Crystal record: CsRbC4N4I6 (Pmm2)

CsRbC4N4I6 was modelled from CsC2N2I3 (Pmmn) by replacing 50% of the Cs by Rb in an ordered pattern.

Our DFT code relaxed the cell in r2SCAN, with our DFT code's soft PAW datasets, plane waves to 500 eV, Gaussian smearing of 0.02 eV. That geometry also served for the hybrid HSE06 (VASP). A copy was also relaxed with PBEsol (our DFT code).

Computing times, on virtual CPUs of a shared AMD EPYC server
Method | k-points | One run
r2SCAN (our DFT code) | 4×2×6 | 2.8 min on 1 CPU
PBEsol (our DFT code) | 4×2×6 | 1.7 min on 1 CPU
mBEEF (VASP) | 4×2×6 | not given
HSE06 (VASP) | 2×1×3 | not given
DSH (our DFT code) | 2×1×3 | 3.1 min on 1 CPU
One run is the wall time to compute the 16-atom cell from scratch, at fixed geometry with those k-points, plus any analysis of its bands, orbitals and charges, which differs between methods. One run of DSH (our DFT code) leaves out the run for its permittivity.

Spin-orbit coupling is left out of the properties listed below, though the crystal holds I. The formation energy's elemental references include diamond-cubic C and the I2 molecule.

Orthorhombic, Pmm2 (No. 25), with a = 6.955 Å, b = 16.297 Å, c = 4.531 Å
C 2g (0, 0.2012, 0.730), 2h (1/2, 0.2925, 0.273)
N 2g (0, 0.1341, 0.643), 2h (1/2, 0.3592, 0.362)
I 1b (0, 1/2, 0.215), 1c (1/2, 0, 0.775), 2g (0, 0.3181, 0.897), 2h (1/2, 0.1765, 0.098)
Rb 1a (0, 0, 0.171)
Cs 1d (1/2, 1/2, 0.834)

At 0 K, r2SCAN finds a vibration that is very soft or unstable.

Band gap (eV): r2SCAN gives 3.44, HSE06 gives 4.14, PBEsol gives 3.29
Formation energy (eV/atom): r2SCAN gives −0.138, PBEsol gives −0.070
Volume per atom (Å³): r2SCAN gives 32.10, PBEsol gives 31.04
Harmonic-mean electron mass (m_e): r2SCAN gives 1.906

In r2SCAN the gap is indirect; the valence edge is mainly I p. The hybrid DSH in our DFT code disagrees on the band gap, giving 5.55 eV. mBJ in the program VASP has no result, as it failed a test of convergence.